Computed properties of ZrTi3Co2Pb2 (Pm)

This crystal was built from Zr2CoGe (Pmc21) by replacing 75% of the Zr by Ti in an ordered pattern, then replacing Ge by Pb.

Structure relaxed by r2SCAN in the program VASP. Relaxed separately: PBEsol (VASP) and the machine-learned potential PET-OMat-S.

Computing times, on virtual CPUs of a shared Intel Xeon server
Method | k-points | One run
r2SCAN (VASP) | 11×8×6 | 3.9 min on 16 CPUs
PBEsol (VASP) | 11×8×6 | 2.3 min on 8 CPUs
r2SCAN+rVV10 (VASP) | 11×8×6 | 4.2 min on 16 CPUs
MS-B86bl (VASP) | 11×8×6 | 4.7 min on 16 CPUs
PET-OMat-S | n/a | under 1 s on 1 CPU
One run is the wall time to compute the 8-atom cell from scratch, at fixed geometry with those k-points, plus any analysis of its bands, orbitals and charges, which differs between methods.

The properties listed below are for a state with no moment on Co. Optical values are for the mean permittivity over polarisations, from direct transitions, broadened by 0.1 eV or more, and lack excitons, local fields and phonons. They have a k-mesh of their own (16×12×10), which can leave them a few per cent off. Free electrons have Gaussian fillings of 0.2 eV here, and an assumed damping of 0.1 eV. In tests on known metals, the reflectance of orange or red light was typically 5 points off, but up to 30 in coloured ones such as copper and gold. In tests on known crystals, the index and extinction at 193 nm were typically 0.1 off, and at times 0.6.

Property | r2SCAN | PBEsol | PET-OMat-S
Formation energy (eV/atom) | −0.090 | −0.130 | −0.093
Volume per atom (Å³) | 18.43 | 17.94 | 18.69
Reflectance at 589 nm (%) | 52.8 | 53.7 | n/a
Refractive index at 589 nm | 3.60 | 3.66 | n/a
Extinction coefficient at 193 nm | 2.41 | 2.46 | n/a
Bulk modulus (GPa) | n/a | n/a | 98

It has no band gap in r2SCAN, and the states at the Fermi level are mainly Ti d and Co d.

At 0 K, PET-OMat-S finds no imaginary vibration in a supercell of 64 atoms.

The crystal is monoclinic (Pm). Its primitive cell in JSON:
{"lattice_angstrom": [[3.8847, 0.0, 0.0], [0.0, 5.6687, 0.0729], [0.0, 0.0951, 6.6972]], "species": ["Co", "Co", "Pb", "Pb", "Ti", "Ti", "Ti", "Zr"], "fractional": [[0.0, 0.4188, 0.5875], [0.0, 0.5677, 0.1677], [0.5, 0.0967, 0.7006], [0.5, 0.9078, 0.201], [0.0, 0.2134, 0.012], [0.0, 0.7992, 0.5061], [0.5, 0.4111, 0.3435], [0.5, 0.5853, 0.8435]]}